Relaxed structures: PdNiGeSi

In PdNiGeSi, one Si atom in 8 was replaced by Al, Ga or As. All runs used one cell of 32 atoms, in which the atoms and the lattice relaxed.

PdNiGeSi (Pmn21), relaxed in PBE:
{"group": "Pmn2_1", "cell": {"a": 3.448, "b": 5.572, "c": 6.025}, "sites": [["Ge", "2a", 0, 0.4244, 0.0833], ["Ni", "2a", 0, 0.7651, 0.8083], ["Pd", "2a", 0, 0.2462, 0.6877], ["Si", "2a", 0, 0.9389, 0.4207]]}

Al substituting for Si in PdNiGeSi (Pmn21), 1 in 8, relaxed in PBE:
32
Lattice="0 5.5566 6.0459 0 -5.5582 6.0474 6.9107 -5.5574 0.0007" pbc="T T T"
Ge 3.454 -3.216 0.478
Pd 1.749 -1.36 1.143
Ni 5.183 -4.251 1.863
Si 0 -0.322 2.527
Ge 1.724 -2.353 3.526
Ge 5.198 -2.354 3.522
Pd 3.463 -4.183 4.158
Pd 0 1.353 4.182
Ni 3.453 -6.866 4.873
Ni 0 -1.306 4.904
Ni 3.458 -1.308 4.872
Ni 0 4.215 4.94
Si 1.714 -5.238 5.542
Si 5.196 0.319 5.541
Si 5.181 -5.218 5.589
Si 1.729 0.34 5.588
Ge 3.457 -3.217 6.524
Ge 0 -3.173 6.569
Ge 0 2.348 6.594
Pd 5.113 -6.953 7.161
Pd 1.798 -1.395 7.16
Pd 5.162 -1.361 7.19
Ni 1.728 -4.251 7.91
Ni 5.134 -4.215 7.906
Ni 1.777 1.342 7.905
Si 3.469 -5.895 8.603
Al 0 -0.359 8.559
Si 3.442 -0.338 8.603
Ge 1.713 -2.355 9.568
Ge 5.186 -2.354 9.572
Pd 3.447 -4.183 10.204
Pd 0 1.394 10.227

Ga substituting for Si in PdNiGeSi (Pmn21), 1 in 8, relaxed in PBE:
32
Lattice="0 5.5628 6.0588 0 -5.56 6.0561 6.9066 -5.5614 -0.0014" pbc="T T T"
Pd 1.744 -1.362 1.149
Ni 5.179 -4.253 1.867
Si 0 -0.325 2.54
Ge 1.728 -2.353 3.532
Ge 5.194 -2.359 3.523
Pd 3.454 -4.189 4.164
Pd 0 1.358 4.187
Ni 3.438 -6.87 4.878
Ni 0 -1.304 4.905
Ni 3.469 -1.308 4.879
Ni 0 4.211 4.962
Si 1.711 -5.239 5.563
Si 5.174 -5.226 5.59
Si 1.733 0.336 5.592
Si 5.195 0.323 5.564
Ge 3.455 -3.216 6.53
Ge 3.451 2.346 6.532
Ge 0 -3.17 6.583
Ge 0 2.354 6.597
Pd 5.1 -6.963 7.161
Pd 1.806 -1.402 7.162
Pd 5.162 -1.36 7.207
Ni 1.728 -4.251 7.924
Ni 5.123 -4.211 7.911
Ni 1.784 1.351 7.913
Si 3.465 -5.898 8.616
Ga 0 -0.325 8.564
Si 3.442 -0.337 8.617
Ge 1.713 -2.358 9.581
Ge 5.178 -2.352 9.589
Pd 3.453 -4.187 10.221
Pd 0 1.411 10.276

As substituting for Si in PdNiGeSi (Pmn21), 1 in 8, relaxed in PBE:
32
Lattice="0 5.5887 6.0454 0 -5.5749 6.0326 6.9365 -5.5818 -0.0064" pbc="T T T"
Ge 3.461 -3.223 0.488
Pd 1.724 -1.379 1.137
Ni 5.204 -4.267 1.857
Si 0 -0.339 2.541
Ge 5.181 -2.396 3.525
Ge 1.742 -2.348 3.531
Pd 3.446 -4.21 4.148
Pd 0 1.38 4.15
Ni 3.438 -6.882 4.863
Ni 0 -1.3 4.883
Ni 3.498 -1.3 4.869
Ni 0 4.254 4.9
Si 5.192 -5.246 5.529
Si 1.744 0.335 5.536
Si 1.723 -5.225 5.579
Si 5.213 0.357 5.586
Ge 3.475 -3.216 6.527
Ge 0 2.367 6.54
Ge 0 -3.168 6.567
Pd 5.119 -6.967 7.136
Pd 1.817 -1.385 7.143
Pd 5.212 -1.372 7.176
Ni 1.733 -4.26 7.896
Ni 5.173 -4.248 7.877
Ni 1.764 1.333 7.883
Si 3.447 -5.915 8.575
As 0 -0.307 8.563
Si 3.49 -0.333 8.581
Ge 1.756 -2.39 9.564
Ge 5.194 -2.342 9.57
Pd 3.491 -4.203 10.187
Pd 0 1.434 10.26
